Computed properties of NbVWO8 (Cm)

The starting structure is that of V2MoO8 (Cmm2), with half of the V replaced by Nb and Mo replaced by W in one ordered arrangement.

Method
PBEsol: plane-wave DFT (VASP), gave the structure
HSE06: hybrid DFT (VASP), at the PBEsol geometry
PET-MAD-S 1.6: machine-learned potential, relaxed for itself

Computing times, on virtual CPUs of a shared AMD EPYC server
Method | k-points | One run
PBEsol (VASP) | 6×6×6 | 2.3 min on 4 CPUs
r2SCAN (VASP) | 6×6×6 | 6.2 min on 4 CPUs
HSE06 (VASP) | 4×4×4 | 16 min on 16 CPUs
PET-MAD-S 1.6 | n/a | under 1 s on 1 CPU
One run is the wall time to compute the 11-atom cell from scratch, at fixed geometry with those k-points, plus any analysis of its bands, orbitals and charges, which differs between methods.

Spin-orbit coupling is left out of the properties listed below, though the crystal holds W.

Structure
{"space_group": "Cm (No. 8)", "abc_angstrom": [20.049, 3.755, 3.88], "angles": [90, 90.5, 90], "sites": [["O", "2a", 0.503, 0, 0.4605], ["O", "2a", 0.7847, 0, 0.9474], ["O", "2a", 0.5982, 0, 0.9565], ["O", "2a", 0.3172, 0, 0.4512], ["O", "2a", 0.2052, 0, 0.9632], ["O", "2a", 0.6864, 0, 0.4495], ["O", "2a", 0.4082, 0, 0.9527], ["O", "2a", 0.0047, 0, 0.9514], ["V", "2a", 0.6826, 0, 0.0342], ["Nb", "2a", 0.3098, 0, 0.9803], ["W", "2a", 0.5001, 0, 0.0001]]}

Stability
At 0 K, PET-MAD-S 1.6 finds it unstable, with imaginary vibration at the zone centre (down to 60i cm⁻¹).

Properties
Property | Method and value
Band gap (eV) | PBEsol gives 1.26, HSE06 gives 2.43
Formation energy (eV/atom) | PBEsol gives −2.411
Volume per atom (Å³) | PBEsol gives 13.28, PET-MAD-S 1.6 gives 13.41
Harmonic-mean electron mass (m_e) | PBEsol gives 0.741

In PBEsol the gap is indirect; the valence edge is mainly O p; the conduction edge is mainly W d and V d.